Computed properties of TaCrAl10 (P312)

TaCrAl10 was derived from TaMnAl10 (P312; itself made from WAl5 by substitution) by replacing Mn by Cr.

Method
Structure relaxed by PBEsol in the program GPAW. Relaxed separately: the machine-learned potential PET-OMat-S.

Computing times, on virtual CPUs of a shared server
Method | k-points | One run
PBEsol (GPAW) | 8×8×4 | 2 min on 4 CPUs
PET-OMat-S | n/a | under 1 s on 1 CPU
One run is the wall time to compute the 12-atom cell from scratch, at fixed geometry with those k-points, plus any analysis of its bands, orbitals and charges, which differs between methods.

The density of states is a broadened average over interpolated bands, and can be 20% or more from the value at the Fermi level itself. The orbitals' densities at the program's own Fermi level add up to more than the PBEsol density of states. Two such values in three are over 10% too low, and some by half. The properties listed below are for a state with no moment on Cr.

Structure
data_TaCrAl10
_symmetry_space_group_name_H-M 'P312'
_symmetry_Int_Tables_number 149
_cell_length_a 4.891
_cell_length_b 4.891
_cell_length_c 8.837
_cell_angle_alpha 90
_cell_angle_beta 90
_cell_angle_gamma 120
loop_
_atom_site_label
_atom_site_fract_x
_atom_site_fract_y
_atom_site_fract_z
Al1 0 0 0.5
Al2 0 0 0
Al3 0.3333 0.6667 0.5
Al4 0.6667 0.3333 0
Al5 0.0075 0.3423 0.2448
Cr1 0.3333 0.6667 0
Ta1 0.6667 0.3333 0.5

Properties
Property | PBEsol | PET-OMat-S
Formation energy (eV/atom) | −0.135 | −0.129
Volume per atom (Å³) | 15.26 | 15.58
Bulk modulus (GPa) | n/a | 99
Density of states within 0.4 eV of E_F (states/eV per atom) | 0.36 | n/a

It has no band gap in PBEsol, and the states at the Fermi level are mainly Cr d and Ta d.

Stability
At 0 K, PET-OMat-S finds no imaginary vibration in a supercell of 48 atoms.